Relaxed structures: Ni5Cu3In4

One point defect at a time was put into Ni5Cu3In4: Cu vacancy (next to 2 Cu, 4 In and 6 Ni); Cu vacancy (next to 4 In and 8 Ni). The perfect cell has 24 atoms. Its lattice was held, and the atoms relaxed.

Ni5Cu3In4 (P2/m), relaxed in r2SCAN:
{"group": "P2/m", "cell": {"a": 5.25, "b": 4.129, "c": 7.736, "beta": 96.9}, "sites": [["Cu", "1a", 0, 0, 0], ["Cu", "1d", 0.5, 0, 0], ["Cu", "1f", 0, 0.5, 0.5], ["In", "2m", 0.317, 0, 0.6565], ["In", "2n", 0.2962, 0.5, 0.1626], ["Ni", "1h", 0.5, 0.5, 0.5], ["Ni", "2m", 0.1647, 0, 0.3299], ["Ni", "2n", 0.1877, 0.5, 0.8257]]}

Ni5Cu3In4 (P2/m), relaxed in PBEsol:
{"group": "P2/m", "cell": {"a": 5.232, "b": 4.094, "c": 7.741, "beta": 97.63}, "sites": [["Cu", "1a", 0, 0, 0], ["Cu", "1d", 0.5, 0, 0], ["Cu", "1f", 0, 0.5, 0.5], ["In", "2m", 0.3175, 0, 0.6558], ["In", "2n", 0.2964, 0.5, 0.1621], ["Ni", "1h", 0.5, 0.5, 0.5], ["Ni", "2m", 0.1639, 0, 0.3292], ["Ni", "2n", 0.1876, 0.5, 0.8257]]}

Ni5Cu3In4 (P2/m), relaxed in r2SCAN+SOC:
{"group": "P2/m", "cell": {"a": 5.25, "b": 4.128, "c": 7.737, "beta": 96.92}, "sites": [["Cu", "1a", 0, 0, 0], ["Cu", "1d", 0.5, 0, 0], ["Cu", "1f", 0, 0.5, 0.5], ["In", "2m", 0.3171, 0, 0.6565], ["In", "2n", 0.2962, 0.5, 0.1627], ["Ni", "1h", 0.5, 0.5, 0.5], ["Ni", "2m", 0.1647, 0, 0.3299], ["Ni", "2n", 0.1878, 0.5, 0.8257]]}

A neutral Cu vacancy (next to 2 Cu, 4 In and 6 Ni) in Ni5Cu3In4 (P2/m), 24-atom cell, relaxed in r2SCAN:
{"group": "C2/m", "cell": {"a": 10.501, "b": 8.257, "c": 8.812, "beta": 119.36}, "sites": [["Cu", "2b", 0, 0.5, 0], ["Cu", "4f", 0.25, 0.25, 0.5], ["Cu", "4i", 0.2431, 0.5, 0.9966], ["In", "4i", 0.1608, 0, 0.6569], ["In", "4i", 0.1647, 0.5, 0.6602], ["In", "8j", 0.0555, 0.2416, 0.8411], ["Ni", "4h", 0, 0.2518, 0.5], ["Ni", "4i", 0.0905, 0.5, 0.332], ["Ni", "4i", 0.0954, 0, 0.3415], ["Ni", "8j", 0.1949, 0.2559, 0.1775]]}

A neutral Cu vacancy (next to 2 Cu, 4 In and 6 Ni) in Ni5Cu3In4 (P2/m), 24-atom cell, relaxed in PBEsol:
{"group": "C2/m", "cell": {"a": 10.464, "b": 8.188, "c": 8.748, "beta": 118.72}, "sites": [["Cu", "2b", 0, 0.5, 0], ["Cu", "4f", 0.25, 0.25, 0.5], ["Cu", "4i", 0.2431, 0.5, 0.9966], ["In", "4i", 0.1601, 0, 0.656], ["In", "4i", 0.1636, 0.5, 0.6594], ["In", "8j", 0.0556, 0.2408, 0.8423], ["Ni", "4h", 0, 0.2518, 0.5], ["Ni", "4i", 0.0902, 0.5, 0.3308], ["Ni", "4i", 0.0957, 0, 0.3403], ["Ni", "8j", 0.1951, 0.2558, 0.1777]]}

A neutral Cu vacancy (next to 2 Cu, 4 In and 6 Ni) in Ni5Cu3In4 (P2/m), 24-atom cell, relaxed in r2SCAN+SOC:
{"group": "C2/m", "cell": {"a": 10.5, "b": 8.255, "c": 8.811, "beta": 119.34}, "sites": [["Cu", "2b", 0, 0.5, 0], ["Cu", "4f", 0.25, 0.25, 0.5], ["Cu", "4i", 0.2432, 0.5, 0.9967], ["In", "4i", 0.1608, 0, 0.6569], ["In", "4i", 0.1647, 0.5, 0.6602], ["In", "8j", 0.0555, 0.2417, 0.8411], ["Ni", "4h", 0, 0.2518, 0.5], ["Ni", "4i", 0.0905, 0.5, 0.332], ["Ni", "4i", 0.0953, 0, 0.3414], ["Ni", "8j", 0.1948, 0.2559, 0.1775]]}

A neutral Cu vacancy (next to 4 In and 8 Ni) in Ni5Cu3In4 (P2/m), 24-atom cell, relaxed in r2SCAN:
{"group": "C2/m", "cell": {"a": 10.501, "b": 8.257, "c": 8.812, "beta": 119.36}, "sites": [["Cu", "2d", 0, 0.5, 0.5], ["Cu", "4e", 0.25, 0.25, 0], ["Cu", "4g", 0, 0.2547, 0], ["In", "4i", 0.1736, 0, 0.1593], ["In", "4i", 0.1799, 0.5, 0.1683], ["In", "8j", 0.0727, 0.24, 0.3488], ["Ni", "4i", 0.0737, 0.5, 0.8249], ["Ni", "4i", 0.0801, 0, 0.834], ["Ni", "4i", 0.2384, 0.5, 0.4979], ["Ni", "8j", 0.1788, 0.2572, 0.6767]]}

A neutral Cu vacancy (next to 4 In and 8 Ni) in Ni5Cu3In4 (P2/m), 24-atom cell, relaxed in PBEsol:
{"group": "C2/m", "cell": {"a": 10.464, "b": 8.188, "c": 8.748, "beta": 118.72}, "sites": [["Cu", "2c", 0, 0, 0.5], ["Cu", "4e", 0.25, 0.25, 0], ["Cu", "4g", 0, 0.2454, 0], ["In", "4i", 0.1725, 0.5, 0.1585], ["In", "4i", 0.1787, 0, 0.1676], ["In", "8j", 0.0727, 0.2606, 0.35], ["Ni", "4i", 0.0743, 0, 0.8248], ["Ni", "4i", 0.0807, 0.5, 0.8335], ["Ni", "4i", 0.2384, 0, 0.498], ["Ni", "8j", 0.1795, 0.2428, 0.6776]]}

A neutral Cu vacancy (next to 4 In and 8 Ni) in Ni5Cu3In4 (P2/m), 24-atom cell, relaxed in r2SCAN+SOC:
{"group": "C2/m", "cell": {"a": 10.5, "b": 8.255, "c": 8.811, "beta": 119.34}, "sites": [["Cu", "2d", 0, 0.5, 0.5], ["Cu", "4e", 0.25, 0.25, 0], ["Cu", "4g", 0, 0.2547, 0], ["In", "4i", 0.1737, 0, 0.1594], ["In", "4i", 0.18, 0.5, 0.1683], ["In", "8j", 0.0728, 0.2401, 0.3488], ["Ni", "4i", 0.0736, 0.5, 0.8249], ["Ni", "4i", 0.08, 0, 0.834], ["Ni", "4i", 0.2385, 0.5, 0.498], ["Ni", "8j", 0.1787, 0.2572, 0.6766]]}
